Relaxed structures: InSeS

One point defect at a time was put into InSeS: Se vacancy; H interstitial; O interstitial. The perfect cell has 24 atoms. Its lattice was held, and the atoms relaxed.

InSeS (P21/c), relaxed in r2SCAN+D3(BJ)-ATM:
{"group": "P2_1/c", "cell": {"a": 5.416, "b": 8.598, "c": 6.697, "beta": 91.76}, "sites": [["In", "4e", 0.0272, 0.0773, 0.2452], ["S", "4e", 0.1647, 0.1611, 0.5871], ["Se", "4e", 0.3506, 0.596, 0.5375]]}

A neutral Se vacancy in InSeS (P21/c), 24-atom cell, relaxed in r2SCAN:
23
Lattice="5.2364 0 6.7322 0 8.6831 0 -5.6949 0 6.6965" pbc="T T T"
In 0.078 3.552 1.831
In -0.376 7.74 1.801
S -0.99 1.347 2.7
Se -1.897 5.089 2.968
Se 1.785 3.677 3.891
S 0.824 7.323 3.913
In -0.436 0.664 5.067
In -0.399 5.481 5.273
S -1.08 3.031 6.093
Se -2.004 7.639 6.315
Se 3.201 7.895 6.382
Se 1.588 0.854 6.957
S -4.896 5.8 7.314
S 0.857 5.637 7.442
In -0.208 7.865 8.261
In -0.38 3.584 8.432
S -1.429 1.335 9.24
Se -2.171 5.118 9.853
Se 1.628 3.605 10.409
S 0.543 7.471 10.687
In -0.871 0.693 11.537
In -0.164 5.143 11.692
S -0.629 2.787 12.844

A neutral Se vacancy in InSeS (P21/c), 24-atom cell, relaxed in PBEsol:
23
Lattice="5.1091 0 6.663 0 8.5532 0 -5.6485 0 6.6993" pbc="T T T"
In 0.069 3.463 1.829
In -0.467 7.587 1.799
S -1.132 1.328 2.664
Se -1.858 5.04 2.948
Se 1.738 3.611 3.92
S 0.838 7.246 3.868
In -0.513 0.635 5.007
In -0.355 5.391 5.24
S -1.08 2.978 6.084
Se -2.047 7.46 6.25
Se 3.029 7.732 6.295
Se 1.487 0.906 6.859
S -4.824 5.712 7.339
S 0.855 5.566 7.434
In -0.275 7.78 8.202
In -0.406 3.525 8.443
S -1.565 1.313 9.185
Se -2.212 5.08 9.832
Se 1.572 3.553 10.421
S 0.52 7.396 10.618
In -0.986 0.655 11.478
In -0.212 5.117 11.642
S -0.54 2.71 12.764

A neutral Se vacancy in InSeS (P21/c), 24-atom cell, relaxed in r2SCAN+D3(BJ)-ATM:
23
Lattice="5.1887 0 6.711 0 8.5981 0 -5.643 0 6.6754" pbc="T T T"
In 0.092 3.51 1.828
In -0.364 7.666 1.795
S -1.022 1.339 2.687
Se -1.876 5.051 2.943
Se 1.77 3.635 3.907
S 0.843 7.27 3.902
In -0.449 0.666 5.049
In -0.387 5.421 5.248
S -1.128 3.003 6.082
Se -2.005 7.55 6.29
Se 3.166 7.802 6.362
Se 1.576 0.869 6.929
S -4.805 5.744 7.299
S 0.871 5.571 7.412
In -0.21 7.789 8.23
In -0.388 3.544 8.41
S -1.469 1.311 9.209
Se -2.152 5.091 9.842
Se 1.621 3.552 10.37
S 0.585 7.409 10.642
In -0.864 0.675 11.494
In -0.141 5.099 11.662
S -0.623 2.755 12.804

A neutral H interstitial in InSeS (P21/c), 24-atom cell, relaxed in r2SCAN:
25
Lattice="5.2364 0 6.7322 0 8.6831 0 -5.6949 0 6.6965" pbc="T T T"
In 0.079 7.886 1.592
In -0.174 3.72 1.854
S -0.958 1.448 2.669
Se -2.089 5.204 3.061
Se 1.784 3.692 3.832
S 0.612 7.359 3.951
In -0.391 0.865 5.029
In -0.162 5.176 5.072
S 4.487 2.999 6.144
S -1.298 3.109 6.111
H 3.173 2.696 6.291
Se 3.554 7.654 6.329
Se -2.148 7.989 6.413
Se 1.497 1.018 6.889
Se -3.845 0.829 7.029
S -4.6 5.593 7.319
S 0.517 5.838 7.363
In -0.141 8.185 8.307
In -0.46 3.64 8.422
S -1.34 1.43 9.545
Se -2.27 5.231 9.775
Se 1.416 3.691 10.407
S 0.815 7.484 10.537
In -0.483 0.606 11.744
In -0.367 5.546 11.73

A neutral H interstitial in InSeS (P21/c), 24-atom cell, relaxed in PBEsol:
25
Lattice="5.1091 0 6.663 0 8.5532 0 -5.6485 0 6.6993" pbc="T T T"
In 0.06 7.784 1.567
In -0.199 3.683 1.848
S -1.034 1.416 2.65
Se -2.092 5.179 3.069
Se 1.756 3.589 3.792
S 0.631 7.247 3.92
In -0.433 0.823 4.999
In -0.167 5.076 5.04
S -1.365 3.045 6.072
S 4.351 2.97 6.086
Se 3.406 7.532 6.23
H 3.048 2.546 6.295
Se -2.161 7.818 6.416
Se 1.467 1.031 6.849
Se -3.804 0.855 7.032
S -4.529 5.53 7.321
S 0.514 5.752 7.324
In -0.177 8.082 8.286
In -0.503 3.58 8.372
S -1.436 1.413 9.502
Se -2.329 5.178 9.678
Se 1.33 3.623 10.371
S 0.813 7.399 10.494
In -0.544 0.613 11.693
In -0.454 5.496 11.664

A neutral H interstitial in InSeS (P21/c), 24-atom cell, relaxed in r2SCAN+D3(BJ)-ATM:
25
Lattice="5.1887 0 6.711 0 8.5981 0 -5.643 0 6.6754" pbc="T T T"
In 0.074 7.806 1.593
In -0.16 3.672 1.845
S -0.997 1.423 2.655
Se -2.066 5.163 3.037
Se 1.776 3.645 3.824
S 0.657 7.305 3.946
In -0.394 0.868 5.012
In -0.157 5.14 5.055
S 4.433 2.984 6.117
S -1.332 3.091 6.082
H 3.119 2.68 6.271
Se 3.503 7.563 6.309
Se -2.129 7.894 6.392
Se 1.474 1.054 6.893
Se -3.809 0.833 7.011
S -4.527 5.536 7.295
S 0.552 5.766 7.344
In -0.139 8.092 8.29
In -0.436 3.563 8.382
S -1.378 1.396 9.515
Se -2.238 5.181 9.722
Se 1.414 3.64 10.385
S 0.844 7.424 10.511
In -0.49 0.604 11.709
In -0.363 5.498 11.694

A neutral O interstitial in InSeS (P21/c), 24-atom cell, relaxed in r2SCAN:
25
Lattice="5.2364 0 6.7322 0 8.6831 0 -5.6949 0 6.6965" pbc="T T T"
In -0.349 3.529 1.717
In -0.009 8.018 1.705
S -1.168 1.316 2.842
Se -2.067 5.118 3.048
Se 1.636 3.413 3.602
S 0.679 7.255 3.998
In -0.089 5.005 5.013
In -0.421 0.6 5.136
S -1.132 2.916 6.126
S 4.473 2.957 6.089
Se 3.308 7.885 6.466
Se -2.135 7.834 6.683
Se 1.664 0.849 6.954
Se -3.799 0.799 7.128
S -4.927 5.731 7.434
S 0.493 5.732 7.351
In -0.508 3.598 8.44
In -0.019 8.049 8.483
Se -2.579 5.122 9.508
S -1.208 1.374 9.552
Se 1.47 3.563 10.363
S 0.839 7.448 10.749
O -1.875 5.727 10.957
In -0.044 5.194 11.817
In -0.477 0.674 11.856

A neutral O interstitial in InSeS (P21/c), 24-atom cell, relaxed in PBEsol:
25
Lattice="5.1091 0 6.663 0 8.5532 0 -5.6485 0 6.6993" pbc="T T T"
In -0.358 3.48 1.711
In -0.021 7.907 1.683
S -1.227 1.293 2.841
Se -2.079 5.078 3.011
Se 1.602 3.311 3.593
S 0.673 7.128 3.96
In -0.144 4.888 4.962
In -0.467 0.553 5.125
S 4.322 2.906 6.023
S -1.25 2.857 6.09
Se 3.194 7.724 6.383
Se -2.139 7.658 6.72
Se 1.623 0.885 6.898
Se -3.76 0.816 7.142
S 0.453 5.674 7.27
S -4.799 5.623 7.435
In -0.639 3.618 8.376
In -0.026 7.978 8.459
S -1.273 1.379 9.531
Se -2.666 5.127 9.519
Se 1.372 3.452 10.218
S 0.849 7.332 10.701
O -1.897 5.703 10.961
In -0.526 0.635 11.812
In -0.066 5.06 11.754

A neutral O interstitial in InSeS (P21/c), 24-atom cell, relaxed in r2SCAN+D3(BJ)-ATM:
25
Lattice="5.1887 0 6.711 0 8.5981 0 -5.643 0 6.6754" pbc="T T T"
In -0.346 3.486 1.707
In -0.015 7.933 1.703
S -1.196 1.296 2.835
Se -2.049 5.08 3.031
Se 1.629 3.359 3.6
S 0.705 7.191 3.987
In -0.086 4.956 4.997
In -0.426 0.598 5.122
S -1.172 2.897 6.105
S 4.398 2.935 6.062
Se 3.268 7.796 6.441
Se -2.117 7.735 6.67
Se 1.651 0.865 6.933
Se -3.762 0.8 7.115
S 0.531 5.667 7.326
S -4.851 5.665 7.41
In -0.513 3.561 8.41
In -0.007 7.967 8.461
S -1.23 1.35 9.523
Se -2.564 5.09 9.481
Se 1.461 3.508 10.323
S 0.876 7.386 10.717
O -1.851 5.704 10.921
In -0.472 0.667 11.818
In -0.03 5.141 11.777
